Crystal record: VMo3 (Cmmm)

The starting structure is that of Mo (Im-3m), with 1/4 of the Mo replaced by V in one ordered arrangement.

Structure relaxed by PBEsol in the program VASP. Relaxed separately: the machine-learned potential PET-OMAD-S.

Computing times, on virtual CPUs of a shared server
Method | k-points | One run
PBEsol (VASP) | 15×15×5 | 3.5 min on 1 CPU
PET-OMAD-S | n/a | under 1 s on 1 CPU
One run is the wall time to compute the 4-atom cell from scratch, at fixed geometry with those k-points, plus any analysis of its bands, orbitals and charges, which differs between methods.

The density of states is a broadened average over interpolated bands, and can be 20% or more from the value at the Fermi level itself. The Fermi velocity is from interpolated bands, which at times puts it 10 to 20% too low.

The crystal is orthorhombic (Cmmm). Its primitive cell in JSON:
{"lattice_angstrom": [[1.5477, -2.2077, 0.0], [1.5477, 2.2077, 0.0], [0.0, 0.0, 8.6373]], "species": ["V", "Mo", "Mo", "Mo"], "fractional": [[0.0, 0.0, 0.0], [0.5, 0.5, 0.2428], [0.0, 0.0, 0.5], [0.5, 0.5, 0.7572]]}

At 0 K, PBEsol finds no imaginary vibration at the zone centre.

Property | PBEsol | PET-OMAD-S
Formation energy (eV/atom) | −0.071 | −0.065
Volume per atom (Å³) | 14.76 | 14.73
Bulk modulus (GPa) | 260 | 239
Density of states at E_F (states/eV per atom) | 0.55 | n/a
Shear modulus (GPa) | 110 | 83
Debye temperature from elasticity (K) | 461 | 403
Highest phonon at Γ (cm⁻¹) | 286 | 273
Mean Fermi velocity (10⁵ m/s) | 6.1 | n/a

It has no band gap in PBEsol, and the states at the Fermi level are mainly Mo d and V d.